Computed properties of CsRbAs2O4 (Pmc21)

This crystal was modelled from KAsO2 (Pbcm) by replacing K by Cs, then replacing Cs by Rb, then replacing 50% of the Rb by Cs in an ordered pattern.

We optimised the atoms and lattice with plane-wave r2SCAN in VASP, keeping the symmetry. We then ran the hybrid HSE06@PBE (GPAW) on the result. For comparison we relaxed it with PBEsol (Quantum ESPRESSO).

Computing times, on virtual CPUs of a shared server
Method | k-points | One run
r2SCAN (VASP) | 3×3×5 | not given
r2SCAN (GPAW) | 3×3×5 | 24 min on 8 CPUs
PBEsol (Quantum ESPRESSO) | 3×3×5 | not given
SCAN (VASP) | 3×3×5 | not given
HSE06@PBE (GPAW) | 2×2×3 | 2.9 min on 6 CPUs
One run is the wall time to compute the 16-atom cell from scratch, at fixed geometry with those k-points, plus any analysis of its bands, orbitals and charges, which differs between methods.

The HSE06@PBE k-mesh misses a band edge, which was reached by a step of 0.09 eV along the r2SCAN bands.

The crystal is orthorhombic (Pmc21). Its primitive cell in extended XYZ format, in Å:
16
Lattice="0 0 7.6349 -8.0518 0 0 0 -5.5508 0" pbc="T T T"
O -6.073 -2.785 2.022
O -2.048 -5.541 5.613
O -2.048 -2.785 5.613
O -6.073 -5.541 2.022
O -4.338 -1.388 5.654
O -0.312 -1.388 1.981
O -7.789 -4.163 5.498
O -3.763 -4.163 2.137
Cs -3.16 -1.388 2.796
Cs -7.186 -1.388 4.839
Rb -0.758 -4.163 2.678
Rb -4.784 -4.163 4.957
As -2.884 -1.388 6.528
As -5.157 -4.163 1.168
As -1.131 -4.163 6.467
As -6.91 -1.388 1.106

Method | Band gap (eV) | Formation energy (eV/atom) | Volume per atom (Å³) | Harmonic-mean hole mass (m_e)
r2SCAN | 4.20 | −1.660 | 21.33 | 3.35
HSE06@PBE | 5.11 | n/a | n/a | n/a
PBEsol | 3.72 | −1.510 | 21.00 | 3.43

In r2SCAN the gap is direct; the valence edge is mainly O p; the conduction edge is mainly O p and As p.

At 0 K, the machine-learned potential MACE-MPA-0+D3(BJ) finds no imaginary vibration in a supercell of 32 atoms. Its r2SCAN energy of mixing from RbAsO2 and CsAsO2 in the Pbcm structure is +6 meV/atom.